Crystal record: ZrAlGe (P-62m)

ZrAlGe was built from ScAlGe (P-62m) by replacing Sc by Zr.

Our DFT code relaxed the cell in r2SCAN, with our DFT code's soft PAW datasets, plane waves to 500 eV, Gaussian smearing of 0.1 eV. That geometry also served for the hybrid HSE06 (our DFT code). A copy was also relaxed with PBEsol (our DFT code) and the machine-learned potential PET-OMat-S.

Computing times, on virtual CPUs of a shared AMD EPYC server
Method | k-points | One run
r2SCAN (our DFT code) | 5×5×8 | 37 s on 1 CPU
PBEsol (our DFT code) | 5×5×8 | 26 s on 1 CPU
rSCAN (VASP) | 5×5×8 | not given
OFR2 (VASP) | 5×5×8 | not given
HSE06 (our DFT code) | 5×5×8 | 55 s on 4 CPUs
PET-OMat-S | n/a | under 1 s on 1 CPU
One run is the wall time to compute the 9-atom cell from scratch, at fixed geometry with those k-points, plus any analysis of its bands, orbitals and charges, which differs between methods.

HSE06 tends to make a metal's bands too wide and its moments too large, so a GGA is often nearer to measurement. The density of states is a broadened average over interpolated bands, and can be 20% or more from the value at the Fermi level itself.

The crystal is hexagonal (P-62m). Its primitive cell in POSCAR format:
ZrAlGe
1.0
6.9163 0 0
-3.4581 5.9897 0
0 0 3.8331
Al Zr Ge
3 3 3
Direct
0 0.2639 0.5
0.2639 0 0.5
0.7361 0.7361 0.5
0 0.6084 0
0.6084 0 0
0.3916 0.3916 0
0 0 0
0.6667 0.3333 0.5
0.3333 0.6667 0.5

Method | Formation energy (eV/atom) | Volume per atom (Å³) | Density of states at E_F (states/eV per atom) | Highest phonon at Γ (cm⁻¹)
r2SCAN | −0.508 | 17.64 | 0.61 | n/a
HSE06 | n/a | n/a | 0.52 | n/a
PBEsol | −0.531 | 17.33 | 0.66 | 301
PET-OMat-S | −0.474 | 17.95 | n/a | 288

It has no band gap in r2SCAN, and the states at the Fermi level are mainly Zr d. It has none in HSE06 either.

At 0 K, PBEsol finds it unstable against strain.